Magnetic moments of MgCoSiO4 (Pnma)

The starting structure is Materials Project mp-1222111.

Method
VASP relaxed the atoms and the lattice in PBE+U, with PBE PAW potentials (O, Mg, Si, Co), a 520 eV cutoff, Gaussian smearing of 0.05 eV, U = 3.32 eV on Co d and 2×4×5 k-points along the computed cell's own vectors. r2SCAN was run once at that geometry, with no U, from the same starting spins. The spins are collinear and spin–orbit coupling is left out, so no moment has an orbital part. An atom's moment is the part within a sphere round it, so the atoms' moments needn't add up to the cell's. In a test, such moments on V to Ni lay typically 0.2 to 0.4 μB from measured ordered moments. In a test, a search of spin orders like the one below ended with antiparallel spins for three in four known antiferromagnets, and with parallel ones for seven in eight ferromagnets.

Computing times, on virtual CPUs of a shared server
Method | k-points | Work | Runs | Total CPU time
PBE+U (VASP) | 2×4×5 | 1 cell of 28 atoms, relaxed | 7 | 3.4 h
r2SCAN (VASP) | 2×4×5 | 1 cell of 28 atoms, fixed geometry | 1 | 61 min
A total includes any relaxation, mostly from another method's geometry, and further runs for band edges, spin states, other properties or references, whose cells and meshes can differ.

The PBE+U formation energy is against the pure elements, each relaxed by the same method but with no U on Co. It includes the fitted corrections of Wang et al. (2021) that the Materials Project uses: −0.687 eV for each O and −1.638 eV for each Co. In a test on known compounds, such values lay typically 0.05 eV per atom from measured enthalpies, and over 0.18 in one case of ten. It doesn't show whether the crystal is stable against other compounds.

Structure
The crystal is orthorhombic (Pnma). Its 28-atom cell in POSCAR format:
MgCoSiO4
1.0
10.2763 0 0
0 6.0752 0
0 0 4.8139
O Mg Si Co
16 4 4 4
Direct
0.4102 0.75 0.2657
0.9102 0.75 0.2343
0.5898 0.25 0.7343
0.0898 0.25 0.7657
0.054 0.75 0.7245
0.554 0.75 0.7755
0.946 0.25 0.2755
0.446 0.25 0.2245
0.3388 0.9676 0.7758
0.8388 0.5324 0.7242
0.6612 0.4676 0.2242
0.1612 0.0324 0.2758
0.6612 0.0324 0.2242
0.1612 0.4676 0.2758
0.3388 0.5324 0.7758
0.8388 0.9676 0.7242
0.5 0 0.5
0 0.5 0
0.5 0.5 0.5
0 0 0
0.4066 0.75 0.9265
0.9066 0.75 0.5735
0.5934 0.25 0.0735
0.0934 0.25 0.4265
0.2254 0.75 0.4987
0.7254 0.75 0.0013
0.7746 0.25 0.5013
0.2746 0.25 0.9987

Spin moments in μB, in the same order of atoms:
PBE+U: 0.02 −0.02 0.02 −0.02 0.03 −0.03 0.03 −0.03 0.00 0.00 0.00 0.00 0.00 0.00 0.00 0.00 0.00 0.00 0.00 0.00 0.00 0.00 0.00 0.00 2.75 −2.75 2.75 −2.75
r2SCAN: 0.03 −0.03 0.03 −0.03 0.04 −0.04 0.04 −0.04 0.00 0.00 0.00 0.00 0.00 0.00 0.00 0.00 0.00 0.00 0.00 0.00 0.00 0.00 0.00 0.00 2.71 −2.71 2.71 −2.71

Results
Property | Method and value
Net spin moment of the 28-atom cell | PBE+U gives 0.00 μB, r2SCAN gives 0.00 μB
Formation energy | PBE+U gives −2.673 eV/atom
Volume | PBE+U gives 10.73 Å³ per atom

In PBE+U the state given has antiparallel spins that cancel, and a gap at the computed k-points. Its spins started with sizes of 4 μB on Co. The crystal was first relaxed from a start with parallel spins, and two other patterns of signs were then tried at that geometry. The lower lay 14 meV per atom of Co below the first state, so it was relaxed in its turn and is the one given. The first had parallel spins, with a net moment of 12.00 μB for this cell. An order that wasn't tried may lie lower. The relaxation kept the symmetry of the atoms and their starting spins. Any distortions of under 0.02 Å were then averaged out.